Crystal record: YSiGeNbSe8 (I-4m2)

YSiGeNbSe8 was built from LaSi2NbO8 (I-4m2; itself made from HfSiO4 by substitution) by replacing 50% of the Si by Ge in an ordered pattern, then replacing La by Y, then replacing O by Se.

Method
LDA: plane-wave DFT, gave the structure
MACE-MPA-0: machine-learned potential, relaxed for itself
r2SCAN: meta-GGA DFT, relaxed for itself

Computing times, on virtual CPUs of a shared Intel Xeon (Granite Rapids) server
Method | k-points | One run
LDA | 6×6×6 | 3.7 min on 1 CPU
r2SCAN | 6×6×6 | 2.2 min on 2 CPUs
MACE-MPA-0 | n/a | under 1 s on 1 CPU
One run is the wall time to compute the 12-atom cell from scratch, at fixed geometry with those k-points, plus any analysis of its bands, orbitals and charges, which differs between methods.

A machine-learned potential finds that this structure, once disturbed, distorts and gains at least 27 meV per atom. The density of states is a broadened average over interpolated bands, and can be 20% or more from the value at the Fermi level itself.

Properties
Property | Method and value
Band gap (eV) | LDA gives 0.00, r2SCAN gives 0.18
Formation energy (eV/atom) | LDA gives −0.598, MACE-MPA-0 gives −0.564, r2SCAN gives −0.709
Volume per atom (Å³) | LDA gives 24.57, MACE-MPA-0 gives 27.31, r2SCAN gives 25.80
Density of states within 0.4 eV of E_F (states/eV per atom) | LDA gives 0.15
Highest phonon at Γ (cm⁻¹) | LDA gives 478, MACE-MPA-0 gives 390

It has no band gap in LDA.

Stability
At 0 K, LDA finds it unstable, with imaginary vibration at the zone centre (down to 53i cm⁻¹).

Structure
The crystal is tetragonal (I-4m2). Its primitive cell in extended XYZ format, in Å:
12
Lattice="-4.3296 4.3296 3.9325 4.3296 -4.3296 3.9325 4.3296 4.3296 -3.9325" pbc="T T T"
Se 4.33 2.796 -1.656
Se 6.018 0 0.311
Se 2.642 0 0.311
Se 0 1.533 2.276
Se 2.796 4.33 1.656
Se 4.33 1.688 3.622
Se 4.33 -1.688 3.622
Se 1.533 0 5.589
Ge 4.33 0 1.966
Si 0 0 3.932
Nb 0 0 0
Y 0 4.33 1.966